Crystal record: LaLi2Zn3 (P4/mmm)

LaLi2Zn3 was built from LaSc2Ag3 (P4/mmm) by replacing Sc by Li, then replacing Ag by Zn.

How was it computed?
r2SCAN: meta-GGA DFT (our DFT code), gave the structure
HSE06: hybrid DFT (our DFT code), relaxed for itself
PBEsol: plane-wave DFT (our DFT code), relaxed for itself
PET-OMat-S: machine-learned potential, relaxed for itself

Computing times, on virtual CPUs of a shared AMD EPYC server
Method | k-points | One run
r2SCAN (our DFT code) | 11×11×4 | 30 s on 1 CPU
PBEsol (our DFT code) | 11×11×4 | 19 s on 1 CPU
r2SCAN+SOC (our DFT code) | 11×11×4 | 77 s on 1 CPU
TASK (VASP) | 11×11×4 | not given
HISS (our DFT code) | 9×9×3 | 40 s on 2 CPUs
HSE06 (our DFT code) | 9×9×3 | 41 s on 2 CPUs
PET-OMat-S | n/a | under 1 s on 1 CPU
One run is the wall time to compute the 6-atom cell from scratch, at fixed geometry with those k-points, plus any analysis of its bands, orbitals and charges, which differs between methods.

A machine-learned potential finds that this structure, once disturbed, distorts and gains at least 34 meV per atom. HSE06 tends to make a metal's bands too wide and its moments too large, so a GGA is often nearer to measurement. The density of states is a broadened average over interpolated bands, and can be 20% or more from the value at the Fermi level itself.

Where are the atoms?
The crystal is tetragonal (P4/mmm). Its primitive cell in POSCAR format:
LaLi2Zn3
1.0
3.3237 0 0
0 3.3237 0
0 0 9.9769
Li Zn La
2 3 1
Direct
0 0 0.3566
0 0 0.6434
0.5 0.5 0.5
0.5 0.5 0.2278
0.5 0.5 0.7722
0 0 0

What does the calculation predict?
Property | r2SCAN | HSE06 | PBEsol | PET-OMat-S
Formation energy (eV/atom) | −0.147 | −0.156 | −0.136 | −0.181
Volume per atom (Å³) | 18.37 | 19.28 | 17.60 | 19.03
Bulk modulus (GPa) | n/a | n/a | 40 | 34
Density of states at E_F (states/eV per atom) | 0.59 | 0.51 | 0.60 | n/a
Shear modulus (GPa) | n/a | n/a | 22 | 13
Highest phonon at Γ (cm⁻¹) | n/a | 330 | 352 | 323

It has no band gap in r2SCAN, and the states at the Fermi level are mainly La d and Zn p. It has none in HISS or HSE06 either.

What is known of its stability?
At 0 K, PBEsol finds no imaginary vibration at the zone centre, though PET-OMat-S finds it unstable, with imaginary vibration in a supercell of 24 atoms (down to 62i cm⁻¹).